Relaxed structures: NbMoCN

A uniaxial stress strained NbMoCN along [1-100]. Positive strain is tensile. The atoms and the rest of the lattice relaxed, so that the only stress is the imposed one.

NbMoCN (P3m1), +1% uniaxial strain along [1-100], relaxed in PBEsol (VASP):
{"group": "Cm", "cell": {"a": 5.082, "b": 2.894, "c": 5.738, "beta": 90.05}, "sites": [["C", "2a", 0.4982, 0.5, 0.2421], ["Mo", "2a", 0.1667, 0.5, 0.0034], ["N", "2a", 0.335, 0, 0.7531], ["Nb", "2a", 0.1667, 0.5, 0.5014]]}

NbMoCN (P3m1), +2% uniaxial strain along [1-100], relaxed in PBEsol (VASP):
{"group": "Cm", "cell": {"a": 5.133, "b": 2.883, "c": 5.729, "beta": 90.09}, "sites": [["C", "2a", 0.4964, 0.5, 0.2421], ["Mo", "2a", 0.1668, 0.5, 0.0035], ["N", "2a", 0.3366, 0, 0.7529], ["Nb", "2a", 0.1668, 0.5, 0.5015]]}

NbMoCN (P3m1), +3% uniaxial strain along [1-100], relaxed in PBEsol (VASP):
{"group": "Cm", "cell": {"a": 5.183, "b": 2.874, "c": 5.719, "beta": 90.11}, "sites": [["C", "2a", 0.4949, 0.5, 0.2421], ["Mo", "2a", 0.1669, 0.5, 0.0036], ["N", "2a", 0.338, 0, 0.7528], ["Nb", "2a", 0.1669, 0.5, 0.5015]]}

NbMoCN (P3m1), +3% uniaxial strain along [1-100], other dimensions held, relaxed in PBEsol (VASP):
{"group": "Cm", "cell": {"a": 5.183, "b": 2.905, "c": 5.747, "beta": 90.0}, "sites": [["C", "2a", 0.4963, 0.5, 0.758], ["Mo", "2a", 0.167, 0.5, 0.9961], ["N", "2a", 0.3365, 0, 0.2476], ["Nb", "2a", 0.1669, 0.5, 0.4983]]}
